Relaxed structures: TiO2

Films of TiO2 were cut with (001), (100) or (110) faces. Each has the bulk's composition, and bare surfaces. The in-plane lattice was held at the bulk's, and all atoms relaxed.

TiO2 (C2/m), relaxed in LDA:
{"group": "C2/m", "cell": {"a": 12.062, "b": 3.698, "c": 6.472, "beta": 106.96}, "sites": [["O", "4i", 0.0584, 0, 0.3703], ["O", "4i", 0.1338, 0, 0.0035], ["O", "4i", 0.1382, 0.5, 0.7048], ["O", "4i", 0.2365, 0.5, 0.3497], ["Ti", "4i", 0.101, 0, 0.7082], ["Ti", "4i", 0.1952, 0, 0.2848]]}

The (001) surface of TiO2 (C2/m), 12.4 Å film, relaxed in LDA:
24
Lattice="3.6981 0 0 -1.849 6.031 0 0 0 23.775" pbc="T T F"
O 0 1.873 6.504
O 1.849 4.113 6.666
O 0 5.707 6.733
Ti 0 0.129 7.024
Ti 0 3.641 7.017
O 0 0.258 8.813
O 0 3.517 8.775
Ti 0 0.065 10.571
Ti 0 3.647 10.584
O 1.849 4.114 10.643
O 0 5.73 10.958
O 0 1.875 11.081
O 0 3.788 12.694
O 1.849 5.964 12.817
O 1.849 1.549 13.132
Ti 0 2.016 13.191
Ti 0 5.598 13.204
O 0 2.146 15
O 0 5.405 14.962
Ti 0 2.022 16.758
Ti 0 5.535 16.751
O 1.849 5.988 17.042
O 1.849 1.551 17.109
O 0 3.79 17.271

The (100) surface of TiO2 (C2/m), 11.5 Å film, relaxed in LDA:
24
Lattice="3.6981 0 0 0 6.4718 0 0 0 23.1881" pbc="T T F"
O 0 2.655 6.586
O 0 6.18 7.011
Ti 0 4.272 7.348
O 1.849 4.368 7.715
Ti 0 1.255 7.827
O 1.849 1.527 8.445
O 0 3.487 9.089
Ti 1.849 3.698 9.58
O 0 0.646 9.773
Ti 1.849 0.627 10.267
O 1.849 5.246 10.331
O 1.849 2.467 10.967
O 1.849 0.487 12.221
Ti 1.849 2.326 12.922
O 1.849 4.179 12.857
O 0 2.308 13.415
Ti 1.849 5.727 13.608
O 0 5.938 14.099
O 1.849 1.426 14.744
Ti 0 1.699 15.361
O 1.849 5.057 15.473
Ti 0 5.153 15.84
O 0 3.245 16.177
O 0 0.298 16.602

The (110) surface of TiO2 (C2/m), 10.6 Å film, relaxed in LDA:
36
Lattice="6.4718 -0.0001 0 -1.7593 6.0578 0 0 0 22.5917" pbc="T T F"
O 3.9 1.187 6.457
O 1.398 2.231 6.954
O 5.181 3.539 7.09
Ti 3.504 2.799 7.174
O 2.418 4.431 7.259
Ti 0.451 3.768 7.594
Ti 4.134 0.104 7.906
O 0.391 5.663 7.982
O 5.944 0.443 8.167
Ti 1.083 1.073 8.402
O 3.359 1.957 8.754
O 0.5 2.935 9.151
O 2.267 5.924 9.928
O 1.412 0.953 10.357
Ti 3.569 1.65 10.664
O 5.161 2.302 10.96
Ti 0.491 2.65 11.107
O 2.511 3.16 11.065
O 0.442 4.44 11.526
Ti 2.463 4.949 11.485
O 4.264 5.297 11.632
Ti -0.616 5.949 11.927
O 3.3 0.589 12.235
O 0.686 1.676 12.664
O 2.453 4.665 13.441
O -0.406 5.642 13.837
Ti 3.629 0.469 14.189
O 5.24 1.098 14.425
O 2.562 1.937 14.609
Ti 0.579 1.438 14.686
Ti 2.503 3.832 14.998
O 0.536 3.168 15.332
Ti -0.55 4.8 15.418
O 4.244 4.061 15.501
O 1.555 5.369 15.637
O 0.812 0.355 16.135
